Relaxed structures: Ti2TaBi

In Ti2TaBi, every Ta atom was replaced by V, Nb or Hf. Each began in the structure of Ti2TaBi, and the atoms and the lattice relaxed within its symmetry.

Ti2TaBi (P4/mmm), relaxed in MS-B86bl (VASP):
{"group": "P4/mmm", "cell": {"a": 3.503, "c": 6.126}, "sites": [["Bi", "1d", 0.5, 0.5, 0.5], ["Ta", "1c", 0.5, 0.5, 0], ["Ti", "2g", 0, 0, 0.2342]]}

Ti2TaBi (P4/mmm), relaxed in LAK (VASP):
{"group": "P4/mmm", "cell": {"a": 3.554, "c": 6.217}, "sites": [["Bi", "1d", 0.5, 0.5, 0.5], ["Ta", "1c", 0.5, 0.5, 0], ["Ti", "2g", 0, 0, 0.2353]]}

Ti2TaBi (P4/mmm), relaxed in HSE06 (our DFT code):
{"group": "P4/mmm", "cell": {"a": 3.489, "c": 6.099}, "sites": [["Bi", "1d", 0.5, 0.5, 0.5], ["Ta", "1c", 0.5, 0.5, 0], ["Ti", "2g", 0, 0, 0.237]]}

Ti2TaBi (P4/mmm), relaxed in HSE12s (our DFT code):
{"group": "P4/mmm", "cell": {"a": 3.492, "c": 6.079}, "sites": [["Bi", "1d", 0.5, 0.5, 0.5], ["Ta", "1c", 0.5, 0.5, 0], ["Ti", "2g", 0, 0, 0.2373]]}

Ti2VBi (P4/mmm), relaxed in PBEsol (our DFT code):
{"group": "P4/mmm", "cell": {"a": 3.415, "c": 5.921}, "sites": [["Bi", "1d", 0.5, 0.5, 0.5], ["Ti", "2g", 0, 0, 0.226], ["V", "1c", 0.5, 0.5, 0]]}

Ti2VBi (P4/mmm), relaxed in LDA (GPAW):
{"group": "P4/mmm", "cell": {"a": 3.382, "c": 5.846}, "sites": [["Bi", "1d", 0.5, 0.5, 0.5], ["Ti", "2g", 0, 0, 0.2258], ["V", "1c", 0.5, 0.5, 0]]}

Ti2VBi (P4/mmm), relaxed in MS-B86bl (VASP):
{"group": "P4/mmm", "cell": {"a": 3.45, "c": 5.98}, "sites": [["Bi", "1d", 0.5, 0.5, 0.5], ["Ti", "2g", 0, 0, 0.2273], ["V", "1c", 0.5, 0.5, 0]]}

Ti2VBi (P4/mmm), relaxed in LAK (VASP):
{"group": "P4/mmm", "cell": {"a": 3.512, "c": 6.016}, "sites": [["Bi", "1d", 0.5, 0.5, 0.5], ["Ti", "2g", 0, 0, 0.2276], ["V", "1c", 0.5, 0.5, 0]]}

Ti2VBi (P4/mmm), relaxed in HSE06 (our DFT code):
{"group": "P4/mmm", "cell": {"a": 3.434, "c": 5.925}, "sites": [["Bi", "1d", 0.5, 0.5, 0.5], ["Ti", "2g", 0, 0, 0.2261], ["V", "1c", 0.5, 0.5, 0]]}

Ti2VBi (P4/mmm), relaxed in HSE12s (our DFT code):
{"group": "P4/mmm", "cell": {"a": 3.44, "c": 5.892}, "sites": [["Bi", "1d", 0.5, 0.5, 0.5], ["Ti", "2g", 0, 0, 0.2257], ["V", "1c", 0.5, 0.5, 0]]}

Ti2NbBi (P4/mmm), relaxed in PBEsol (our DFT code):
{"group": "P4/mmm", "cell": {"a": 3.488, "c": 6.056}, "sites": [["Bi", "1d", 0.5, 0.5, 0.5], ["Nb", "1c", 0.5, 0.5, 0], ["Ti", "2g", 0, 0, 0.2322]]}

Ti2NbBi (P4/mmm), relaxed in LDA (GPAW):
{"group": "P4/mmm", "cell": {"a": 3.453, "c": 5.983}, "sites": [["Bi", "1d", 0.5, 0.5, 0.5], ["Nb", "1c", 0.5, 0.5, 0], ["Ti", "2g", 0, 0, 0.2325]]}

Ti2NbBi (P4/mmm), relaxed in MS-B86bl (VASP):
{"group": "P4/mmm", "cell": {"a": 3.526, "c": 6.091}, "sites": [["Bi", "1d", 0.5, 0.5, 0.5], ["Nb", "1c", 0.5, 0.5, 0], ["Ti", "2g", 0, 0, 0.2332]]}

Ti2NbBi (P4/mmm), relaxed in LAK (VASP):
{"group": "P4/mmm", "cell": {"a": 3.585, "c": 6.19}, "sites": [["Bi", "1d", 0.5, 0.5, 0.5], ["Nb", "1c", 0.5, 0.5, 0], ["Ti", "2g", 0, 0, 0.2344]]}

Ti2NbBi (P4/mmm), relaxed in HSE06 (our DFT code):
{"group": "P4/mmm", "cell": {"a": 3.506, "c": 6.068}, "sites": [["Bi", "1d", 0.5, 0.5, 0.5], ["Nb", "1c", 0.5, 0.5, 0], ["Ti", "2g", 0, 0, 0.2336]]}

Ti2NbBi (P4/mmm), relaxed in HSE12s (our DFT code):
{"group": "P4/mmm", "cell": {"a": 3.508, "c": 6.05}, "sites": [["Bi", "1d", 0.5, 0.5, 0.5], ["Nb", "1c", 0.5, 0.5, 0], ["Ti", "2g", 0, 0, 0.2338]]}

Ti2HfBi (P4/mmm), relaxed in PBEsol (our DFT code):
{"group": "P4/mmm", "cell": {"a": 3.538, "c": 6.218}, "sites": [["Bi", "1d", 0.5, 0.5, 0.5], ["Hf", "1c", 0.5, 0.5, 0], ["Ti", "2g", 0, 0, 0.2507]]}

Ti2HfBi (P4/mmm), relaxed in LDA (GPAW):
{"group": "P4/mmm", "cell": {"a": 3.501, "c": 6.131}, "sites": [["Bi", "1d", 0.5, 0.5, 0.5], ["Hf", "1c", 0.5, 0.5, 0], ["Ti", "2g", 0, 0, 0.2506]]}

Ti2HfBi (P4/mmm), relaxed in MS-B86bl (VASP):
{"group": "P4/mmm", "cell": {"a": 3.568, "c": 6.285}, "sites": [["Bi", "1d", 0.5, 0.5, 0.5], ["Hf", "1c", 0.5, 0.5, 0], ["Ti", "2g", 0, 0, 0.2527]]}

Ti2HfBi (P4/mmm), relaxed in LAK (VASP):
{"group": "P4/mmm", "cell": {"a": 3.598, "c": 6.442}, "sites": [["Bi", "1d", 0.5, 0.5, 0.5], ["Hf", "1c", 0.5, 0.5, 0], ["Ti", "2g", 0, 0, 0.2574]]}

Ti2HfBi (P4/mmm), relaxed in HSE06 (our DFT code):
{"group": "P4/mmm", "cell": {"a": 3.537, "c": 6.348}, "sites": [["Bi", "1d", 0.5, 0.5, 0.5], ["Hf", "1c", 0.5, 0.5, 0], ["Ti", "2g", 0, 0, 0.2616]]}

Ti2HfBi (P4/mmm), relaxed in HSE12s (our DFT code):
{"group": "P4/mmm", "cell": {"a": 3.539, "c": 6.341}, "sites": [["Bi", "1d", 0.5, 0.5, 0.5], ["Hf", "1c", 0.5, 0.5, 0], ["Ti", "2g", 0, 0, 0.2627]]}

Ti2HfBi (P4/mmm), held on the lattice of Ti2TaBi, relaxed in r2SCAN (our DFT code):
{"group": "P4/mmm", "cell": {"a": 3.504, "c": 6.124}, "sites": [["Bi", "1d", 0.5, 0.5, 0.5], ["Hf", "1c", 0.5, 0.5, 0], ["Ti", "2g", 0, 0, 0.2531]]}

Ti2HfBi (P4/mmm), held on the lattice of Ti2TaBi, relaxed in PBEsol (our DFT code):
{"group": "P4/mmm", "cell": {"a": 3.471, "c": 6.094}, "sites": [["Bi", "1d", 0.5, 0.5, 0.5], ["Hf", "1c", 0.5, 0.5, 0], ["Ti", "2g", 0, 0, 0.251]]}

Ti2HfBi (P4/mmm), held on the lattice of Ti2TaBi, relaxed in LDA (GPAW):
{"group": "P4/mmm", "cell": {"a": 3.439, "c": 6.022}, "sites": [["Bi", "1d", 0.5, 0.5, 0.5], ["Hf", "1c", 0.5, 0.5, 0], ["Ti", "2g", 0, 0, 0.2506]]}

Ti2HfBi (P4/mmm), held on the lattice of Ti2TaBi, relaxed in MS-B86bl (VASP):
{"group": "P4/mmm", "cell": {"a": 3.503, "c": 6.126}, "sites": [["Bi", "1d", 0.5, 0.5, 0.5], ["Hf", "1c", 0.5, 0.5, 0], ["Ti", "2g", 0, 0, 0.2503]]}

Ti2HfBi (P4/mmm), held on the lattice of Ti2TaBi, relaxed in LAK (VASP):
{"group": "P4/mmm", "cell": {"a": 3.554, "c": 6.217}, "sites": [["Bi", "1d", 0.5, 0.5, 0.5], ["Hf", "1c", 0.5, 0.5, 0], ["Ti", "2g", 0, 0, 0.2531]]}

Ti2HfBi (P4/mmm), held on the lattice of Ti2TaBi, relaxed in HSE06 (our DFT code):
{"group": "P4/mmm", "cell": {"a": 3.489, "c": 6.099}, "sites": [["Bi", "1d", 0.5, 0.5, 0.5], ["Hf", "1c", 0.5, 0.5, 0], ["Ti", "2g", 0, 0, 0.2583]]}

Ti2HfBi (P4/mmm), held on the lattice of Ti2TaBi, relaxed in HSE12s (our DFT code):
{"group": "P4/mmm", "cell": {"a": 3.492, "c": 6.079}, "sites": [["Bi", "1d", 0.5, 0.5, 0.5], ["Hf", "1c", 0.5, 0.5, 0], ["Ti", "2g", 0, 0, 0.2585]]}
